Relaxed structures: AgAl3

In AgAl3, every Ag atom was replaced by Cu, Ru or Pt. Each began in the structure of AgAl3, and the atoms and the lattice relaxed within its symmetry.

CuAl3 (Cmmm), relaxed in PBEsol (GPAW):
{"group": "Cmmm", "cell": {"a": 5.446, "b": 7.748, "c": 2.804}, "sites": [["Al", "2d", 0, 0, 0.5], ["Al", "4e", 0.25, 0.25, 0], ["Cu", "2c", 0, 0.5, 0.5]]}

RuAl3 (P4/mmm), unstable to distortion according to a learned potential, relaxed in PBEsol (GPAW):
{"group": "P4/mmm", "cell": {"a": 4.195, "c": 3.2}, "sites": [["Al", "1b", 0, 0, 0.5], ["Al", "2f", 0, 0.5, 0], ["Ru", "1d", 0.5, 0.5, 0.5]]}

PtAl3 (Cmmm), relaxed in PBEsol (GPAW):
{"group": "Cmmm", "cell": {"a": 5.302, "b": 7.684, "c": 2.949}, "sites": [["Al", "2d", 0, 0, 0.5], ["Al", "4e", 0.25, 0.25, 0], ["Pt", "2c", 0, 0.5, 0.5]]}

RuAl3 (Cmmm), held on the lattice of AgAl3, spin-polarized, relaxed in PBEsol (GPAW):
{"group": "Cmmm", "cell": {"a": 5.684, "b": 8.004, "c": 2.869}, "sites": [["Al", "2d", 0, 0, 0.5], ["Al", "4e", 0.25, 0.25, 0], ["Ru", "2c", 0, 0.5, 0.5]]}
